Relaxed structures: SiGe

One point defect at a time was put into SiGe: Ge-on-Si antisite (site 4 of 4); Li interstitial; H interstitial. The perfect cell has 32 atoms. Its lattice was held, and the atoms relaxed.

SiGe (Pm), relaxed in PBEsol (GPAW):
{"group": "Pm", "cell": {"a": 6.797, "b": 3.934, "c": 6.798, "beta": 109.36}, "sites": [["Ge", "1a", 0.2471, 0, 0.2527], ["Ge", "1b", 0.2529, 0.5, 0.747], ["Ge", "1b", 0.3795, 0.5, 0.1266], ["Ge", "1b", 0.8704, 0.5, 0.6236], ["Si", "1a", 0.3795, 0, 0.6265], ["Si", "1a", 0.7473, 0, 0.7528], ["Si", "1a", 0.8702, 0, 0.1235], ["Si", "1b", 0.7531, 0.5, 0.2472]]}

A neutral Ge-on-Si antisite (site 4 of 4) in SiGe (Pm), 32-atom cell, relaxed in PBEsol (GPAW):
32
Lattice="0 -7.868 0 4.5371 -3.934 6.4177 -9.0564 0 6.4051" pbc="T T T"
Si -2.231 -7.868 1.591
Ge 1.101 -5.894 1.622
Ge 1.101 -1.974 1.622
Si 1.164 -9.835 4.02
Ge -2.291 -7.868 4.002
Si -5.633 -5.901 4.013
Si 1.164 -5.901 4.02
Ge -2.286 -3.934 3.986
Si -5.633 -1.967 4.013
Si 3.375 -9.841 4.839
Ge 0.03 -7.868 4.792
Si -3.416 -5.895 4.818
Si 3.375 -5.895 4.839
Ge -6.762 -3.934 4.79
Ge 0.032 -3.934 4.791
Si -3.416 -1.973 4.818
Si 3.371 -9.835 7.212
Ge -6.802 -7.868 7.208
Ge 0.028 -7.868 7.225
Si -3.402 -5.873 7.189
Si 3.371 -5.901 7.212
Ge -6.758 -3.934 7.221
Ge 0.047 -3.934 7.225
Si -3.402 -1.995 7.189
Ge -1.144 -9.841 8.033
Ge -4.498 -7.868 7.995
Si 2.294 -7.868 7.993
Ge -1.144 -5.894 8.033
Si -4.495 -3.934 7.994
Ge -4.552 -7.868 10.449
Ge -4.55 -3.934 10.405
Ge -2.232 -3.934 11.197

A neutral Li interstitial in SiGe (Pm), 32-atom cell, relaxed in PBEsol (GPAW):
33
Lattice="0 -7.868 0 4.5371 -3.934 6.4177 -9.0564 0 6.4051" pbc="T T T"
Si -1.163 -1.967 0.845
Ge 1.019 -5.901 1.602
Ge 1.111 -1.967 1.645
Si 1.161 -9.835 4.033
Ge -2.289 -7.858 3.997
Si -5.627 -5.901 4.017
Si 1.154 -5.901 4.038
Ge -2.289 -3.944 3.997
Si -5.625 -1.967 4.02
Si 3.365 -9.835 4.82
Ge -6.748 -7.868 4.776
Ge 0.031 -7.872 4.793
Si -3.425 -5.901 4.826
Ge -6.748 -3.934 4.776
Ge 0.031 -3.93 4.793
Si -3.409 -1.967 4.795
Si 3.371 -5.901 4.912
Si 3.31 -9.835 7.182
Ge -6.77 -7.879 7.208
Ge 0.03 -7.857 7.224
Si -3.412 -5.901 7.191
Ge -6.77 -3.923 7.208
Ge 0.03 -3.945 7.224
Si -3.361 -1.967 7.155
Ge -1.121 -9.835 8.041
Si -4.457 -7.92 7.962
Si 2.288 -7.867 8.005
Ge -1.156 -5.901 8.046
Si -4.457 -3.882 7.962
Si 2.288 -3.935 8.005
Li -5.672 -5.901 8.812
Ge -4.539 -7.877 10.418
Ge -4.539 -3.925 10.418

A neutral H interstitial in SiGe (Pm), 32-atom cell, relaxed in PBEsol (GPAW):
33
Lattice="0 -7.868 0 4.5371 -3.934 6.4177 -9.0564 0 6.4051" pbc="T T T"
Si -1.128 -1.967 0.807
H 0.027 -5.901 1.198
Ge 1.112 -1.967 1.646
Si 1.174 -9.835 4.023
Ge -2.275 -7.864 4.008
Si -5.591 -5.901 4.022
Ge -2.275 -3.938 4.008
Si -5.606 -1.967 4.029
Si 1.218 -5.901 4.129
Ge -6.732 -7.86 4.783
Ge 0.045 -7.875 4.797
Si -3.393 -5.901 4.845
Ge -6.732 -3.942 4.783
Ge 0.045 -3.927 4.797
Si -3.39 -1.967 4.84
Si 3.434 -5.901 4.869
Si 3.041 -9.835 7.096
Si -3.331 -9.835 7.216
Ge -6.661 -7.954 7.208
Ge 0.027 -7.842 7.23
Si -3.427 -5.901 7.214
Ge 0.027 -3.96 7.23
Ge -6.661 -3.848 7.208
Ge -1.082 -9.835 8.047
Si -4.421 -7.895 8.01
Si 2.271 -7.818 8.016
Si 2.271 -3.984 8.016
Si -4.421 -3.907 8.01
Ge -1.175 -5.901 8.051
Ge -7.42 -5.901 8.206
Ge -4.518 -7.865 10.421
Ge -4.518 -3.937 10.421
Si -5.676 -9.835 11.183
